Relaxed structures: MgF2

The amount of O in strained MgF2 was varied, by putting it in place of one F atom in cells of 24, 12 and 6 atoms. In each cell the atoms and the lattice normal to the strained plane relaxed.

O substituting for F in MgF2 (P42/mnm), under -2.4% of biaxial strain in the (001) plane, 6.25% O, spin-polarized, relaxed in PBEsol (VASP):
{"group": "Imm2", "cell": {"a": 6.384, "b": 12.469, "c": 6.384}, "sites": [["F", "2a", 0, 0, 0.6974], ["F", "2b", 0, 0.5, 0.3048], ["F", "2b", 0, 0.5, 0.6969], ["F", "4d", 0, 0.251, 0.3046], ["F", "4d", 0, 0.2511, 0.6972], ["F", "8e", 0.1958, 0.3755, 0.9998], ["F", "8e", 0.1967, 0.1256, 0.9973], ["Mg", "2a", 0, 0, 0.995], ["Mg", "2b", 0, 0.5, 0.0014], ["Mg", "4d", 0, 0.1265, 0.5032], ["Mg", "4d", 0, 0.2498, 0.0013], ["Mg", "4d", 0, 0.3752, 0.5002], ["O", "2a", 0, 0, 0.3029]]}

O substituting for F in MgF2 (P42/mnm), under -2.4% of biaxial strain in the (001) plane, 12.5% O, spin-polarized, relaxed in PBEsol (VASP):
12
Lattice="-4.5144 0 -3.1278 4.5144 0 -3.1278 0 -4.5144 -3.1278" pbc="T T T"
F -0.9 -3.641 -7.806
Mg 0.02 -4.494 -6.256
F 1.386 -3.128 -6.256
F -0.9 -3.641 -4.705
Mg -2.242 -2.242 -4.681
Mg 2.273 -2.242 -4.702
F 0.874 -0.9 -4.678
O 1.365 -3.15 -3.128
F -1.359 -1.359 -3.128
F 3.149 -1.366 -3.128
Mg 4.49 -0.024 -3.128
F 0.874 -0.9 -1.577

O substituting for F in MgF2 (P42/mnm), under -2.4% of biaxial strain in the (001) plane, 25% O, spin-polarized, relaxed in PBEsol (VASP):
6
Lattice="0 0 3.1521 4.5144 0 0 0 4.5144 0" pbc="T T T"
O 1.38 1.38 0
F 3.162 3.162 0
Mg 4.509 4.509 0
F 3.599 0.863 1.576
Mg 2.288 2.288 1.576
F 0.863 3.599 1.576
